Relaxed structures: CdS

Hydrostatic pressure was applied to CdS. The atoms and the lattice relaxed at each pressure.

CdS (P63mc), relaxed in PBE+D4 (VASP):
{"group": "P6_3mc", "cell": {"a": 4.147, "c": 6.758}, "sites": [["Cd", "2b", "1/3", "2/3", 0.0004], ["S", "2b", "1/3", "2/3", 0.3766]]}

CdS (P63mc), at 1 GPa, relaxed in PBEsol (Quantum ESPRESSO):
{"group": "P6_3mc", "cell": {"a": 4.109, "c": 6.688}, "sites": [["Cd", "2b", "1/3", "2/3", 0.0003], ["S", "2b", "1/3", "2/3", 0.3767]]}

CdS (P63mc), at 1 GPa, relaxed in PBE+D4 (VASP):
{"group": "P6_3mc", "cell": {"a": 4.125, "c": 6.723}, "sites": [["Cd", "2b", "1/3", "2/3", 0.0005], ["S", "2b", "1/3", "2/3", 0.3765]]}

CdS (P63mc), at 2 GPa, relaxed in PBEsol (Quantum ESPRESSO):
{"group": "P6_3mc", "cell": {"a": 4.088, "c": 6.655}, "sites": [["Cd", "2b", "1/3", "2/3", 0.0003], ["S", "2b", "1/3", "2/3", 0.3767]]}

CdS (P63mc), at 2 GPa, relaxed in PBE+D4 (VASP):
{"group": "P6_3mc", "cell": {"a": 4.103, "c": 6.692}, "sites": [["Cd", "2b", "1/3", "2/3", 0.0006], ["S", "2b", "1/3", "2/3", 0.3764]]}

CdS (P63mc), at 4 GPa, relaxed in PBEsol (Quantum ESPRESSO):
{"group": "P6_3mc", "cell": {"a": 4.051, "c": 6.599}, "sites": [["Cd", "2b", "1/3", "2/3", 0.0005], ["S", "2b", "1/3", "2/3", 0.3765]]}

CdS (P63mc), at 4 GPa, relaxed in PBE+D4 (VASP):
{"group": "P6_3mc", "cell": {"a": 4.064, "c": 6.636}, "sites": [["Cd", "2b", "1/3", "2/3", 0.0008], ["S", "2b", "1/3", "2/3", 0.3762]]}
